Relaxed structures from a DFT study of Zn on Si's site in Si3N4 (P31c)

They can include metastable forms and reference structures, such as a clean host or a free molecule. Learned potentials proposed many of the starting structures, and made any amorphous part.

A periodic cell (N48Si35Zn, charge -2), relaxed in r2SCAN:
84
Lattice="3.8763 -6.7139 5.6197 -7.7525 0 5.6197 -3.8763 -6.7139 -5.6197" pbc="T T T"
N -3.86 -6.736 -3.984
N -2.701 -8.87 -2.599
N -6.345 -6.711 -2.577
N -2.587 -4.614 -2.588
N -1.681 -11.263 -1.459
N -5.055 -9.33 -1.293
N -8.79 -6.405 -1.266
N -1.025 -6.384 -1.26
N -1.151 -2.638 -1.272
Si -3.576 -8.397 -1.155
N -3.899 -6.674 -1.201
Si -5.521 -6.115 -1.162
Si -2.559 -5.587 -1.163
N -5.644 -4.39 -1.199
Zn -1.396 -10.053 -0.011
Si -6.175 -9.598 0
Si -7.975 -7.26 0.006
Si -0.205 -7.28 0.001
Si -5.243 -3.259 0.023
Si -2.31 -2.887 0.002
N -2.785 -8.719 0.249
N -6.333 -6.737 0.229
N -2.681 -4.572 0.226
N -8.773 -7.042 1.548
N -1.05 -7.01 1.525
N -1.694 -2.312 1.532
N -5.601 -9.024 1.552
Si -2.585 -7.827 1.627
N -5.027 -4.06 1.553
Si -1.624 -0.564 1.645
Si 0.302 -11.729 1.667
N -1.141 -10.919 1.72
Si -10.314 -7.857 1.651
Si -5.512 -7.288 1.658
N -3.903 -6.677 1.692
Si -3.57 -4.999 1.657
N -3.877 -11.184 2.511
N -7.736 -4.482 2.495
N -0.019 -4.498 2.453
Si -4.099 -12.864 2.822
Si -2.291 -10.531 2.84
Si -5.225 -10.156 2.821
Si -7.981 -6.167 2.83
Si -0.226 -6.189 2.796
Si -6.178 -3.818 2.812
Si 1.563 -3.85 2.793
Si -9.091 -3.447 2.799
Si -1.343 -3.447 2.803
N -6.503 -11.321 3.032
N -2.662 -8.832 3.041
N 1.367 -6.832 3.028
N -6.333 -6.685 3.044
N -2.639 -4.589 3.039
N -6.543 -2.133 3.031
N -5.552 -4.388 4.331
N -5 -9.358 4.35
N -1.028 -6.396 4.351
Si 2.229 -6.182 4.4
Si -6.462 -12.301 4.471
Si -3.558 -8.414 4.454
N -3.878 -6.708 4.476
Si -5.508 -6.125 4.469
Si -2.56 -5.586 4.458
Si -7.437 -1.711 4.458
N -7.636 -8.86 5.224
N -0.01 -8.949 5.313
N -3.87 -2.228 5.291
Si -6.198 -9.599 5.608
Si -0.219 -7.257 5.624
Si -5.215 -3.264 5.604
N 1.427 -6.755 5.831
N -2.67 -4.573 5.845
N -6.496 -2.119 5.831
N -6.526 -11.302 5.861
N -2.629 -8.8 5.854
N -6.323 -6.651 5.874
N -5.513 -9.042 7.135
N -5.033 -4.069 7.12
N -1.03 -7.009 7.16
Si -2.568 -7.816 7.274
Si -5.519 -7.31 7.254
N -3.888 -6.7 7.285
Si -3.58 -4.995 7.277
N -3.877 -6.744 10.076

A periodic cell (N48Si35Zn), relaxed in r2SCAN:
84
Lattice="3.8763 -6.7139 5.6197 -7.7525 0 5.6197 -3.8763 -6.7139 -5.6197" pbc="T T T"
N -3.861 -6.702 -3.995
N -2.659 -8.852 -2.626
N -6.347 -6.7 -2.582
N -2.623 -4.566 -2.601
N -1.661 -11.258 -1.489
N -8.8 -6.374 -1.264
N -1.143 -6.403 -1.315
N -4.953 -9.353 -1.242
Si -3.531 -8.345 -1.223
N -3.927 -6.668 -1.197
Si -5.552 -6.12 -1.155
Si -2.634 -5.529 -1.192
N -5.639 -4.393 -1.172
N -1.145 -2.633 -1.244
Si -6.158 -9.606 -0.002
Si -0.863 -7.475 -0.026
Si -7.991 -7.269 -0.011
Si -2.305 -2.876 0.024
Zn -1.817 -10.36 0.1
N -2.394 -8.484 0.115
Si -5.23 -3.26 0.052
N -6.351 -6.752 0.22
N -2.7 -4.561 0.225
N -5.523 -9.031 1.524
N -8.785 -7.021 1.522
Si -10.312 -7.832 1.616
Si -5.536 -7.296 1.637
N -1.124 -6.938 1.584
N -5.033 -4.073 1.576
N -1.682 -2.299 1.554
Si -1.623 -0.554 1.642
Si 0.293 -11.691 1.654
Si -2.612 -7.775 1.732
N -3.929 -6.681 1.675
Si -3.571 -4.988 1.665
N -1.139 -10.848 1.757
N -0.005 -4.484 2.444
N -3.86 -11.19 2.483
N -7.741 -4.516 2.539
Si 1.57 -3.841 2.75
Si -4.105 -12.868 2.819
Si -5.206 -10.165 2.807
Si -7.997 -6.194 2.827
Si -0.216 -6.162 2.803
Si -6.185 -3.848 2.836
Si -1.326 -3.44 2.813
Si -2.299 -10.542 2.9
Si -9.065 -3.468 2.855
N -6.507 -11.298 3.011
N -2.685 -8.848 3.037
N 1.373 -6.823 2.997
N -6.363 -6.741 3.023
N -2.63 -4.574 3.045
N -6.533 -2.155 3.041
N -4.952 -9.397 4.349
Si -6.476 -12.272 4.447
N -3.863 -6.714 4.449
N -1.012 -6.385 4.351
Si -5.519 -6.209 4.421
Si 2.242 -6.206 4.379
N -5.59 -4.462 4.366
Si -3.541 -8.415 4.474
Si -2.55 -5.583 4.457
Si -7.424 -1.714 4.46
N -0.003 -8.944 5.332
N -3.86 -2.245 5.283
N -7.144 -8.256 5.39
Si -0.222 -7.253 5.629
Si -5.211 -3.291 5.592
Si -6.053 -9.585 5.658
N -6.634 -11.197 5.803
N -6.298 -7.048 5.757
N 1.431 -6.734 5.823
N -2.656 -4.576 5.842
N -6.48 -2.122 5.824
N -2.616 -8.802 5.859
N -5.042 -4.117 7.095
N -5.416 -9.092 7.185
N -1.032 -7.007 7.165
Si -2.556 -7.831 7.285
Si -5.489 -7.38 7.281
N -3.887 -6.713 7.276
Si -3.57 -5.011 7.257
N -3.866 -6.74 10.066

A periodic cell (N48Si35Zn, charge -1, atomic moments summing to 0.7 μB), relaxed in r2SCAN:
84
Lattice="3.8763 -6.7139 5.6197 -7.7525 0 5.6197 -3.8763 -6.7139 -5.6197" pbc="T T T"
N -3.864 -6.734 -3.981
N -2.684 -8.866 -2.602
N -6.342 -6.701 -2.581
N -2.596 -4.61 -2.584
N -1.677 -11.256 -1.456
N -5.037 -9.334 -1.281
N -8.788 -6.403 -1.267
N -1.032 -6.385 -1.266
N -1.155 -2.633 -1.269
Si -3.569 -8.389 -1.175
N -3.899 -6.677 -1.196
Si -5.522 -6.117 -1.16
Si -2.567 -5.582 -1.159
N -5.634 -4.39 -1.206
Zn -1.4 -10.071 -0.024
Si -6.174 -9.599 0.001
Si -7.973 -7.262 0.004
Si -0.238 -7.244 0.015
Si -5.242 -3.261 0.023
Si -2.31 -2.887 0.007
N -2.719 -8.699 0.227
N -6.332 -6.737 0.227
N -2.677 -4.573 0.23
N -5.582 -9.025 1.545
N -8.776 -7.035 1.541
N -1.045 -7.011 1.543
N -1.693 -2.312 1.537
Si -10.312 -7.851 1.643
Si -2.58 -7.818 1.645
N -5.03 -4.067 1.552
Si -1.626 -0.568 1.646
Si 0.305 -11.735 1.673
N -1.136 -10.893 1.703
Si -5.514 -7.288 1.654
N -3.9 -6.683 1.686
Si -3.57 -4.997 1.658
N -3.878 -11.183 2.514
N -7.741 -4.48 2.496
N -0.015 -4.496 2.466
Si -4.101 -12.868 2.821
Si -2.296 -10.531 2.846
Si -5.229 -10.156 2.817
Si -7.982 -6.165 2.82
Si -0.224 -6.183 2.815
Si -6.18 -3.819 2.811
Si 1.563 -3.844 2.775
Si -9.093 -3.448 2.811
Si -1.345 -3.444 2.809
N -6.513 -11.314 3.034
N -2.672 -8.834 3.04
N 1.373 -6.818 3.026
N -6.339 -6.692 3.041
N -2.637 -4.59 3.042
N -6.546 -2.135 3.03
N -5.56 -4.395 4.333
N -5.022 -9.346 4.351
N -1.031 -6.399 4.355
Si 2.238 -6.195 4.403
Si -6.456 -12.306 4.465
Si -3.563 -8.41 4.46
N -3.882 -6.708 4.474
Si -5.511 -6.127 4.458
Si -2.562 -5.586 4.462
Si -7.435 -1.715 4.458
N -7.646 -8.855 5.221
N -0.009 -8.95 5.317
N -3.869 -2.232 5.291
Si -6.175 -9.621 5.63
Si -0.219 -7.259 5.627
Si -5.215 -3.266 5.599
N 1.428 -6.748 5.831
N -2.668 -4.573 5.847
N -6.496 -2.121 5.832
N -6.544 -11.302 5.856
N -2.633 -8.804 5.852
N -6.336 -6.694 5.855
N -5.529 -9.043 7.146
N -5.037 -4.08 7.114
N -1.031 -7.009 7.16
Si -2.566 -7.82 7.274
Si -5.517 -7.312 7.256
N -3.891 -6.705 7.28
Si -3.579 -5.001 7.272
N -3.873 -6.744 10.075

A periodic cell (N48Si35Zn, charge -2), relaxed in r2SCAN:
84
Lattice="3.8763 -6.7139 5.6197 -7.7525 0 5.6197 -3.8763 -6.7139 -5.6197" pbc="T T T"
N -3.878 -6.72 -3.984
N -2.662 -8.846 -2.621
N -6.329 -6.708 -2.593
N -2.627 -4.62 -2.589
N -1.599 -11.128 -1.303
N -5.091 -9.292 -1.314
N -8.792 -6.418 -1.29
N -1.03 -6.406 -1.271
N -1.169 -2.62 -1.278
Si -3.558 -8.456 -1.171
N -3.871 -6.744 -1.175
Si -5.497 -6.168 -1.152
N -5.54 -4.447 -1.246
Si -2.567 -5.614 -1.144
Si -1.378 -9.985 0.008
Si -6.187 -9.599 -0.012
Si -7.999 -7.277 -0.011
Si -0.193 -7.246 0.024
Si -5.25 -3.251 -0.016
Si -2.326 -2.891 -0.009
N -2.71 -9.006 0.126
N -6.379 -6.753 0.199
N -2.69 -4.565 0.211
N -1.156 -10.828 1.544
N -5.598 -9.026 1.531
N -8.8 -7.012 1.52
N -0.867 -6.911 1.504
N -5.033 -3.988 1.545
N -1.692 -2.313 1.514
Si 0.308 -11.729 1.643
Si -10.321 -7.843 1.633
Si -5.542 -7.273 1.635
N -4.05 -6.577 1.644
Si -3.611 -4.991 1.641
Si -1.632 -0.58 1.639
Zn -2.572 -7.802 1.659
N -3.87 -11.198 2.51
N -7.758 -4.474 2.499
N 0.025 -4.439 2.549
Si -4.089 -12.876 2.809
Si -2.289 -10.531 2.847
Si -5.208 -10.139 2.808
Si -7.997 -6.167 2.819
Si -0.18 -6.145 2.792
Si -6.186 -3.807 2.802
Si 1.6 -3.814 2.826
Si -9.115 -3.447 2.811
Si -1.357 -3.437 2.805
N -6.493 -11.316 3.017
N -6.383 -6.723 3.037
N 1.468 -6.674 3.03
N -2.635 -4.584 3.013
N -6.551 -2.127 3.049
N -2.601 -8.938 3.205
N -0.996 -6.372 4.342
N -5.57 -4.413 4.326
Si -6.434 -12.297 4.448
N -5.057 -9.33 4.351
N -3.856 -6.724 4.449
Si -5.486 -6.159 4.412
Si 2.274 -6.126 4.447
Si -2.549 -5.599 4.417
Si -3.551 -8.44 4.466
Si -7.448 -1.706 4.459
N -7.763 -8.948 5.322
N -0.01 -8.933 5.286
N -3.899 -2.249 5.3
Si -6.201 -9.593 5.622
Si -0.215 -7.248 5.605
Si -5.236 -3.293 5.61
N -6.534 -11.295 5.842
N -6.267 -6.762 5.8
N 1.433 -6.728 5.83
N -2.668 -4.581 5.815
N -6.515 -2.131 5.832
N -2.664 -8.836 5.89
N -5.027 -4.096 7.145
N -5.57 -9.03 7.162
N -1.016 -7.025 7.151
Si -3.548 -5.01 7.249
Si -2.552 -7.837 7.278
Si -5.497 -7.289 7.253
N -3.86 -6.71 7.276
N -3.859 -6.722 10.089

A periodic cell (N48Si35Zn, atomic moments summing to 1.4 μB), relaxed in r2SCAN:
84
Lattice="3.8763 -6.7139 5.6197 -7.7525 0 5.6197 -3.8763 -6.7139 -5.6197" pbc="T T T"
N -3.878 -6.72 -3.946
N -2.666 -8.851 -2.619
N -6.326 -6.703 -2.585
N -2.631 -4.616 -2.582
N -1.629 -11.132 -1.304
N -5.07 -9.317 -1.305
N -8.785 -6.409 -1.284
N -1.03 -6.407 -1.273
N -1.167 -2.62 -1.278
Si -3.563 -8.456 -1.187
N -5.541 -4.438 -1.249
N -3.875 -6.739 -1.087
Si -5.515 -6.153 -1.149
Si -2.556 -5.597 -1.145
Si -1.35 -10.011 0
Si -6.193 -9.607 -0.012
Si -8.002 -7.274 -0.01
Si -0.178 -7.254 -0.012
Si -5.248 -3.246 -0.019
Si -2.321 -2.879 -0.011
N -2.679 -8.982 0.123
N -6.368 -6.749 0.21
N -2.686 -4.565 0.218
N -1.153 -10.826 1.542
N -5.583 -9.037 1.528
N -8.797 -7.014 1.523
N -0.887 -6.892 1.488
N -5.049 -4.004 1.539
N -1.694 -2.313 1.52
Si 0.314 -11.73 1.649
Si -10.317 -7.84 1.63
Si -5.592 -7.308 1.645
Si -3.601 -4.929 1.645
Si -1.634 -0.58 1.645
Zn -2.548 -7.838 1.659
N -4.028 -6.594 1.654
N -3.868 -11.196 2.505
N -7.762 -4.469 2.496
N 0.018 -4.459 2.528
Si -4.091 -12.878 2.812
Si -2.284 -10.556 2.84
Si -5.216 -10.156 2.811
Si -8.004 -6.153 2.808
Si -0.169 -6.157 2.824
Si -6.198 -3.798 2.805
Si 1.603 -3.82 2.81
Si -9.116 -3.441 2.813
Si -1.355 -3.436 2.795
N -6.501 -11.317 3.019
N -6.377 -6.708 3.039
N 1.466 -6.689 3.031
N -2.633 -4.588 3.018
N -6.555 -2.121 3.045
N -2.618 -8.938 3.18
N -5.056 -9.329 4.344
N -1.004 -6.388 4.343
N -5.57 -4.401 4.323
Si -6.432 -12.301 4.449
N -3.868 -6.718 4.364
Si -5.505 -6.131 4.421
Si -2.54 -5.591 4.426
Si -3.565 -8.444 4.474
Si 2.272 -6.138 4.454
Si -7.448 -1.704 4.46
N -7.756 -8.952 5.327
N -0.01 -8.936 5.287
N -3.891 -2.245 5.298
Si -6.187 -9.608 5.628
Si -0.214 -7.253 5.618
Si -5.235 -3.282 5.608
N -6.539 -11.299 5.843
N -6.274 -6.75 5.806
N 1.432 -6.729 5.837
N -2.669 -4.585 5.818
N -6.514 -2.126 5.835
N -2.657 -8.82 5.877
N -5.028 -4.096 7.139
N -5.57 -9.03 7.157
N -1.017 -7.022 7.155
N -3.864 -6.709 7.242
Si -2.549 -7.829 7.28
Si -5.494 -7.295 7.253
Si -3.553 -5.01 7.251
N -3.861 -6.719 10.09

A periodic cell (N48Si35Zn, charge -1, atomic moments summing to 0.7 μB), relaxed in r2SCAN:
84
Lattice="3.8763 -6.7139 5.6197 -7.7525 0 5.6197 -3.8763 -6.7139 -5.6197" pbc="T T T"
N -3.878 -6.72 -3.952
N -2.666 -8.841 -2.608
N -6.33 -6.708 -2.589
N -2.627 -4.621 -2.583
N -1.603 -11.128 -1.3
N -5.093 -9.296 -1.312
N -8.787 -6.414 -1.286
N -1.022 -6.408 -1.275
N -1.167 -2.622 -1.277
Si -3.564 -8.467 -1.162
Si -5.513 -6.155 -1.156
N -5.547 -4.44 -1.25
N -3.877 -6.74 -1.102
Si -2.552 -5.609 -1.144
Si -1.367 -9.992 0.005
Si -6.193 -9.607 -0.017
Si -8.002 -7.277 -0.011
Si -0.193 -7.251 0.022
Si -5.25 -3.246 -0.023
Si -2.324 -2.883 -0.011
N -2.7 -8.998 0.136
N -6.369 -6.75 0.205
N -2.689 -4.566 0.212
N -1.155 -10.831 1.541
N -5.594 -9.038 1.53
N -8.796 -7.014 1.522
N -0.871 -6.902 1.5
N -5.045 -4.004 1.539
N -1.695 -2.312 1.516
Si 0.31 -11.728 1.648
Si -10.317 -7.843 1.64
Si -5.58 -7.306 1.637
N -4.028 -6.595 1.64
Si -3.597 -4.941 1.642
Si -1.633 -0.58 1.641
Zn -2.541 -7.826 1.664
N -3.871 -11.201 2.503
N -7.76 -4.471 2.495
N 0.026 -4.438 2.548
Si -4.092 -12.878 2.808
Si -2.291 -10.543 2.835
Si -5.214 -10.157 2.81
Si -7.998 -6.159 2.812
Si -0.173 -6.143 2.79
Si -6.195 -3.8 2.805
Si 1.601 -3.812 2.829
Si -9.116 -3.444 2.811
Si -1.349 -3.433 2.8
N -6.498 -11.324 3.016
N -6.368 -6.707 3.032
N 1.471 -6.675 3.03
N -2.635 -4.584 3.016
N -6.552 -2.121 3.044
N -2.598 -8.938 3.197
N -5.06 -9.335 4.346
N -0.995 -6.375 4.337
N -5.571 -4.403 4.326
N -3.864 -6.72 4.375
Si -5.499 -6.14 4.422
Si 2.275 -6.127 4.45
Si -2.535 -5.596 4.42
Si -6.433 -12.299 4.451
Si -3.563 -8.45 4.461
Si -7.447 -1.705 4.46
N -7.76 -8.95 5.317
N -0.01 -8.934 5.287
N -3.897 -2.247 5.301
Si -6.2 -9.6 5.623
Si -0.213 -7.246 5.606
Si -5.239 -3.286 5.616
N -6.535 -11.299 5.846
N -6.267 -6.764 5.799
N 1.435 -6.73 5.832
N -2.676 -4.586 5.814
N -6.516 -2.125 5.837
N -2.665 -8.828 5.879
N -1.016 -7.026 7.15
N -5.029 -4.091 7.148
N -5.571 -9.032 7.159
N -3.865 -6.71 7.248
Si -2.551 -7.831 7.274
Si -5.502 -7.295 7.254
Si -3.556 -5.01 7.25
N -3.858 -6.722 10.092

A periodic cell (N48Si35Zn, charge -4), relaxed in r2SCAN:
84
Lattice="3.8763 -6.7139 5.6197 -7.7525 0 5.6197 -3.8763 -6.7139 -5.6197" pbc="T T T"
N -3.781 -6.683 -3.926
N -6.254 -6.732 -2.701
N -2.651 -8.838 -2.602
N -2.612 -4.622 -2.602
N -1.622 -11.074 -1.331
N -5.079 -9.336 -1.291
N -8.757 -6.406 -1.307
N -1.024 -6.399 -1.278
N -5.537 -4.466 -1.254
N -1.222 -2.761 -1.258
Si -3.564 -8.467 -1.168
N -3.864 -6.768 -1.171
Si -5.498 -6.212 -1.247
Si -2.582 -5.623 -1.166
Si -1.379 -9.974 -0.001
Si -6.187 -9.617 -0.007
Si -7.984 -7.284 -0.038
Si -0.193 -7.242 0.017
Si -5.264 -3.262 -0.006
Si -2.381 -2.949 0.009
N -2.705 -8.992 0.137
N -6.355 -6.779 0.159
N -2.759 -4.617 0.207
Si -1.422 -0.763 1.253
N -1.132 -10.806 1.531
N -5.593 -9.038 1.527
N -8.732 -7.028 1.526
N -0.876 -6.91 1.494
Si 0.329 -11.721 1.636
Si -5.551 -7.285 1.617
N -5.051 -3.988 1.564
N -1.915 -2.426 1.604
Si -10.256 -7.82 1.67
Zn -2.575 -7.809 1.679
N -4.061 -6.6 1.668
Si -3.65 -5.008 1.654
N -3.858 -11.212 2.492
N -7.74 -4.488 2.468
N -0.004 -4.433 2.547
Si -4.007 -12.923 2.768
Si -2.28 -10.554 2.84
Si -5.19 -10.155 2.801
Si -7.971 -6.158 2.816
Si -0.199 -6.143 2.789
Si 1.578 -3.797 2.8
Si -6.213 -3.731 2.836
Si -9.081 -3.46 2.811
Si -1.423 -3.469 2.833
N -6.49 -11.293 3.003
N -6.377 -6.746 3.039
N 1.452 -6.653 3.009
N -2.662 -4.646 3.035
N -6.634 -2.112 3.11
N -2.606 -8.958 3.212
N -5.056 -9.339 4.346
N -1.027 -6.4 4.326
N -5.581 -4.418 4.332
Si -6.417 -12.298 4.418
Si -5.489 -6.159 4.407
Si 2.243 -6.061 4.428
Si -2.567 -5.635 4.434
Si -3.55 -8.459 4.483
N -3.872 -6.748 4.462
Si -7.844 -1.583 4.96
N -7.758 -8.941 5.313
N -0.036 -8.929 5.276
N -3.887 -2.264 5.285
Si -6.196 -9.595 5.62
Si -0.233 -7.237 5.615
Si -5.251 -3.275 5.595
N -6.51 -11.288 5.828
N -6.272 -6.762 5.798
N 1.341 -6.579 5.805
N -2.671 -4.596 5.818
N -2.679 -8.846 5.907
N -6.471 -2.113 5.893
N -5.034 -4.097 7.134
N -5.575 -9.031 7.163
N -1.039 -7.037 7.154
Si -5.492 -7.289 7.255
N -3.87 -6.706 7.26
Si -3.554 -5.017 7.253
Si -2.575 -7.87 7.355
N -3.887 -6.619 10.036

A periodic cell (N48Si35Zn, charge -3, atomic moments summing to 0.4 μB), relaxed in r2SCAN:
84
Lattice="3.8763 -6.7139 5.6197 -7.7525 0 5.6197 -3.8763 -6.7139 -5.6197" pbc="T T T"
N -3.846 -6.715 -3.974
N -6.288 -6.725 -2.657
N -2.657 -8.847 -2.613
N -2.632 -4.646 -2.61
N -1.617 -11.112 -1.31
N -5.084 -9.315 -1.304
N -8.77 -6.409 -1.301
N -1.031 -6.402 -1.273
N -1.217 -2.727 -1.305
Si -3.559 -8.464 -1.171
N -3.871 -6.759 -1.175
Si -5.497 -6.19 -1.195
Si -2.579 -5.616 -1.154
N -5.54 -4.457 -1.242
Si -1.384 -9.983 0.002
Si -6.183 -9.611 -0.01
Si -7.997 -7.287 -0.025
Si -0.201 -7.246 0.023
Si -5.258 -3.255 0
Si -2.339 -2.905 -0.008
N -2.709 -8.997 0.134
N -6.372 -6.767 0.176
N -2.734 -4.58 0.207
N -1.148 -10.82 1.538
N -5.585 -9.028 1.523
N -8.782 -7.028 1.517
N -0.875 -6.917 1.505
Si -1.573 -0.642 1.508
Si 0.309 -11.739 1.625
Si -10.307 -7.849 1.634
Si -5.55 -7.276 1.624
Si -3.635 -4.989 1.65
N -5.05 -3.973 1.574
N -1.777 -2.372 1.554
Zn -2.582 -7.803 1.674
N -4.062 -6.578 1.654
N -3.856 -11.205 2.502
N -7.754 -4.492 2.468
N 0.011 -4.447 2.554
Si -4.053 -12.896 2.789
Si -2.279 -10.539 2.849
Si -5.19 -10.142 2.799
Si -7.994 -6.173 2.812
Si -0.191 -6.153 2.798
Si -6.218 -3.767 2.834
Si 1.589 -3.813 2.818
Si -9.12 -3.481 2.783
Si -1.386 -3.46 2.821
N -6.479 -11.295 2.999
N -6.387 -6.741 3.038
N 1.457 -6.677 3.031
N -2.652 -4.614 3.026
N -6.638 -2.11 3.126
N -2.6 -8.946 3.219
N -5.057 -9.333 4.346
N -1.02 -6.391 4.338
N -5.581 -4.421 4.332
Si -6.42 -12.286 4.423
Si -5.494 -6.164 4.411
Si 2.267 -6.111 4.449
Si -2.564 -5.619 4.425
Si -3.552 -8.451 4.486
N -3.869 -6.74 4.457
Si -7.622 -1.67 4.636
N -7.768 -8.946 5.311
N -0.025 -8.93 5.295
N -3.888 -2.262 5.29
Si -6.206 -9.593 5.612
Si -0.235 -7.242 5.618
Si -5.234 -3.295 5.609
N -6.526 -11.291 5.828
N -6.276 -6.765 5.801
N 1.372 -6.649 5.829
N -2.671 -4.591 5.817
N -2.677 -8.843 5.917
N -6.486 -2.145 5.859
N -5.028 -4.105 7.146
N -5.578 -9.036 7.151
N -1.038 -7.04 7.166
Si -2.578 -7.857 7.338
Si -5.503 -7.295 7.257
N -3.872 -6.711 7.268
Si -3.55 -5.017 7.254
N -3.859 -6.652 10.037

A periodic cell (N96Si71Zn, charge -2), relaxed in r2SCAN:
168
Lattice="0 13.4278 0 11.6288 6.7139 0 -3.8763 6.7139 -11.2395" pbc="T T T"
Si -2.315 10.544 -11.231
Si 3.665 12.885 -11.237
Si -1.349 16.86 -11.234
Si 7.559 19.595 -11.214
N -2.389 13.371 -11.06
N 5.059 17.866 -11.123
N -2.652 8.844 -11.014
N 1.246 11.332 -11.019
N 5.308 13.409 -11.023
N 1.211 15.572 -11.029
N -2.633 18.015 -11.016
N 1.379 20.123 -11.031
N 5.067 22.29 -11.022
N 2.723 9.445 -9.688
N -1.682 11.116 -9.697
N 2.862 13.116 -9.7
N -1.146 16.05 -9.699
N 6.595 16.027 -9.704
N 2.164 17.839 -9.702
N -1.043 19.845 -9.712
N 6.891 19.93 -9.732
N 6.068 24.541 -9.713
Si 1.325 12.312 -9.59
Si 6.125 12.847 -9.597
Si -1.62 12.857 -9.601
N 0.018 13.435 -9.591
N 7.755 13.424 -9.59
Si 0.332 15.135 -9.595
Si 8.059 15.133 -9.596
Si -2.562 19.019 -9.596
Zn 5.183 19.051 -9.581
Si 2.219 19.592 -9.593
N 3.712 20.283 -9.579
Si 4.151 21.866 -9.586
N -0.004 8.957 -8.73
N 3.889 15.657 -8.729
N 7.779 22.413 -8.698
Si -0.24 7.266 -8.421
Si 1.568 9.621 -8.428
Si -1.356 9.992 -8.422
Si 3.668 13.982 -8.425
Si -2.284 16.328 -8.415
Si 5.467 16.335 -8.398
Si 2.556 16.721 -8.428
Si 7.57 20.704 -8.447
Si 6.406 23.412 -8.428
N -2.629 8.826 -8.206
N 1.194 11.304 -8.2
N 5.301 13.425 -8.204
N -2.402 13.484 -8.204
N 1.266 15.545 -8.212
N -2.642 18.017 -8.205
N 1.366 20.132 -8.186
N 5.121 22.278 -8.209
N 5.151 17.925 -8.035
N -1.042 7.025 -6.887
N 2.184 9.019 -6.904
N -1.166 10.811 -6.884
N 6.593 10.822 -6.9
N 2.855 13.727 -6.892
N 6.092 15.695 -6.872
N -1.661 15.752 -6.885
N 2.701 17.526 -6.881
N 6.755 20.473 -6.894
Si 2.254 7.273 -6.808
Si 0.308 11.731 -6.777
Si 8.074 11.723 -6.791
N 0.017 13.434 -6.763
N 7.757 13.415 -6.782
Si -1.609 14.018 -6.777
Si 6.127 13.984 -6.78
Si 1.332 14.557 -6.787
Si 9.058 14.552 -6.78
Si 4.211 18.41 -6.762
N 3.883 20.126 -6.762
Si 5.2 21.247 -6.814
N 3.872 11.181 -5.934
N 0.001 17.909 -5.918
N 7.744 17.903 -5.913
Si -0.217 6.171 -5.62
Si 2.524 10.141 -5.626
Si 5.449 10.528 -5.631
Si 3.658 12.867 -5.619
Si -1.344 16.875 -5.612
Si 6.383 16.862 -5.622
Si 9.312 17.25 -5.611
Si 1.572 17.253 -5.616
Si 7.531 19.597 -5.625
N 1.426 6.696 -5.405
N 5.085 8.841 -5.416
N 1.246 11.306 -5.397
N 9.003 11.313 -5.411
N 5.298 13.387 -5.396
N 1.212 15.563 -5.396
N 8.959 15.562 -5.392
N 9.186 20.113 -5.4
N 5.098 17.998 -5.333
N -1.157 2.613 -4.091
N -1.027 6.41 -4.089
N 2.721 9.326 -4.091
N 6.061 11.105 -4.099
N 2.853 13.117 -4.085
N 6.597 16.047 -4.073
N 2.181 17.826 -4.077
N 9.943 17.818 -4.081
N 6.73 19.835 -4.08
Si 2.25 6.135 -3.986
N 3.881 6.707 -3.966
Si 4.198 8.405 -3.991
Si 1.322 12.3 -3.973
Si 9.068 12.304 -3.987
Si 6.123 12.84 -3.971
N 0.004 13.421 -3.965
N 7.751 13.426 -3.983
Si 0.315 15.127 -3.975
Si 8.064 15.126 -3.965
Si 5.2 19.012 -3.955
Si 10.001 19.552 -3.974
N 0.003 8.947 -3.125
N 7.758 8.946 -3.114
N 3.879 15.668 -3.113
Si -0.222 7.257 -2.802
Si 7.539 7.261 -2.806
Si 1.576 9.594 -2.812
Si 9.335 9.601 -2.804
Si 6.401 9.987 -2.816
Si 3.66 13.979 -2.806
Si 5.457 16.316 -2.796
Si 2.527 16.703 -2.801
Si 10.276 16.685 -2.804
N 1.432 6.744 -2.606
N 5.127 8.82 -2.606
N 1.216 11.283 -2.591
N 8.935 11.279 -2.636
N 5.303 13.456 -2.59
N 1.251 15.538 -2.592
N 9.004 15.524 -2.581
N 5.099 18.005 -2.565
N 9.176 20.144 -2.59
N 2.722 4.092 -1.269
N 6.736 7.029 -1.272
N 2.194 9.025 -1.28
N 10.004 8.999 -1.311
N 6.543 10.834 -1.313
N 2.835 13.725 -1.288
N 10.616 13.726 -1.277
N 6.066 15.742 -1.26
N 10.474 17.515 -1.279
Si 4.19 5.017 -1.159
N 3.899 6.719 -1.181
Si 2.269 7.287 -1.185
Si 10.013 7.287 -1.175
Si 5.205 7.844 -1.172
Si 0.319 11.714 -1.165
Si 8.068 11.691 -1.172
N 0.01 13.411 -1.16
N 7.755 13.409 -1.174
Si 1.313 14.551 -1.163
Si 6.131 13.998 -1.147
Si 9.075 14.524 -1.139
N 0.002 4.468 -0.313
N 3.863 11.187 -0.312
N 7.759 17.92 -0.335
Si 10.251 10.152 -0.004
Si 5.45 10.554 0
Si 3.637 12.874 -0.005
Si 6.405 16.892 0.001
Si 9.322 17.247 -0.003
